Crystal record: SnCSi22 (Amm2)

SnCSi22 was modelled from GeSi11 (Pmm2; itself made from Si by substitution) by replacing Ge by Sn, then replacing 50% of the Sn by C in an ordered pattern.

Method
r2SCAN: meta-GGA DFT (VASP), gave the structure
HSE06@PBE: hybrid DFT (GPAW), at the r2SCAN geometry
PBEsol: plane-wave DFT (VASP), relaxed for itself

Computing times, on virtual CPUs of a shared server
Method | k-points | One run
r2SCAN (VASP) | 4×4×2 | not given
r2SCAN (GPAW) | 4×4×2 | 7.2 min on 8 CPUs
PBEsol (VASP) | 4×4×2 | not given
GLLB-SC (GPAW) | 4×4×2 | 4.6 min on 2 CPUs
HSE06@PBE (GPAW) | 2×2×1 | 48 s on 4 CPUs
One run is the wall time to compute the 24-atom cell from scratch, at fixed geometry with those k-points, plus any analysis of its bands, orbitals and charges, which differs between methods.

The formation energy's elemental references include diamond-cubic C. In r2SCAN, the conduction edge lies off the points of symmetry and was only roughly located, which at times puts the electron mass 10% or more off.

Structure
data_SnCSi22
_symmetry_space_group_name_H-M 'Amm2'
_symmetry_Int_Tables_number 38
_cell_length_a 11.466
_cell_length_b 7.653
_cell_length_c 10.713
_cell_angle_alpha 90
_cell_angle_beta 90
_cell_angle_gamma 90
loop_
_atom_site_label
_atom_site_fract_x
_atom_site_fract_y
_atom_site_fract_z
Si1 0.3398 0.2487 0.124
Si2 0.1692 0.2535 0.0023
Si3 0.5 0.2968 0.4889
Si4 0.1771 0 0.876
Si5 0.1629 0 0.3758
Si6 0.3206 0 0.2438
Si7 0.3607 0 0.7601
Si8 0 0.2505 0.1258
Si9 0 0 0.2498
Si10 0 0 0.7536
C1 0.5 0 0.8727
Sn1 0.5 0 0.3778

Properties
Property | r2SCAN | HSE06@PBE | PBEsol
Band gap (eV) | 0.53 | 0.92 | 0.20
Formation energy (eV/atom) | 0.079 | n/a | 0.073
Volume per atom (Å³) | 19.58 | n/a | 19.50
Harmonic-mean electron mass (m_e) | 0.270 | n/a | n/a

In r2SCAN the gap is nearly direct in this ordered cell; the valence edge is mainly Si p; the conduction edge is mainly Si s and Si p. The tight-binding model GFN1-xTB disagrees on the volume per atom, giving 21.12 Å³.

Stability
At 0 K, the machine-learned potential PET-MAD-S 1.6 finds no imaginary vibration at the zone centre. In r2SCAN it is unstable against its elements.